Crystal record: MgZn3Ga2P2N8 (P1)

This crystal was modelled from Mg2GaPN4 (Pmn21) by replacing 75% of the Mg by Zn in an ordered pattern.

HSE06: hybrid DFT, gave the structure
r2SCAN: meta-GGA DFT, relaxed for itself
DD-r2SCANH+SOC: dielectric-dependent hybrid DFT, at the HSE06 geometry

Computing times, on virtual CPUs of a shared AMD EPYC server
Method | k-points | One run
HSE06 | 3×3×3 | 1.7 min on 1 CPU
r2SCAN | 4×5×5 | 2.7 min on 1 CPU
r2SCAN+D3(BJ)-ATM | 4×5×5 | 82 s on 1 CPU
DD-r2SCANH+SOC | 3×3×3 | 4.9 min on 4 CPUs
One run is the wall time to compute the 16-atom cell from scratch, at fixed geometry with those k-points, plus any analysis of its bands, orbitals and charges, which differs between methods. One run of DD-r2SCANH+SOC leaves out the run for its permittivity. Semilocal runs correct the energies, forces and stresses of HSE06 for a coarse k-mesh, and a single run's time leaves them out.

The formation energy's elemental references include orthorhombic P. DD-r2SCANH is a dielectric-dependent global hybrid on r2SCAN, whose share of exact exchange is 1/ε∞. By the cell's electronic permittivity in r2SCAN, 1/ε∞ is 20.4%. The HSE06 k-mesh is coarse, which can put its gap about 0.05 eV off.

The crystal is triclinic (P1). Its primitive cell in POSCAR format:
MgZn3Ga2P2N8
1.0
6.0863 -0.001 0.0022
-0.0009 5.5302 0.002
0.0018 0.0018 5.093
N Zn Mg P Ga
8 3 1 2 2
Direct
0 0.6096 0.8863
0.4982 0.3902 0.3873
0.0029 0.3405 0.3304
0.4994 0.6616 0.8299
0.2241 0.1866 0.9057
0.276 0.815 0.4059
0.7756 0.1872 0.9091
0.7243 0.8094 0.4053
0.2475 0.8325 0.0064
0.2519 0.1686 0.5067
0.7521 0.8311 0.0062
0.7477 0.1671 0.5019
0.0003 0.3329 0.0091
0.4999 0.6664 0.5064
0.0012 0.6466 0.5059
0.4988 0.3545 0.0069

Property | HSE06 | r2SCAN | DD-r2SCANH+SOC
Band gap (eV) | 3.73 | 2.72 | 4.37
Formation energy (eV/atom) | −0.596 | −0.681 | n/a
Volume per atom (Å³) | 10.71 | 10.70 | n/a
Bulk modulus (GPa) | 191 | 191 | n/a
Harmonic-mean electron mass (m_e) | 0.316 | 0.304 | n/a
Harmonic-mean hole mass (m_e) | 1.05 | 1.06 | n/a

In HSE06 the gap is direct.

At 0 K, PBEsol in a DFT program finds no imaginary vibration at the zone centre.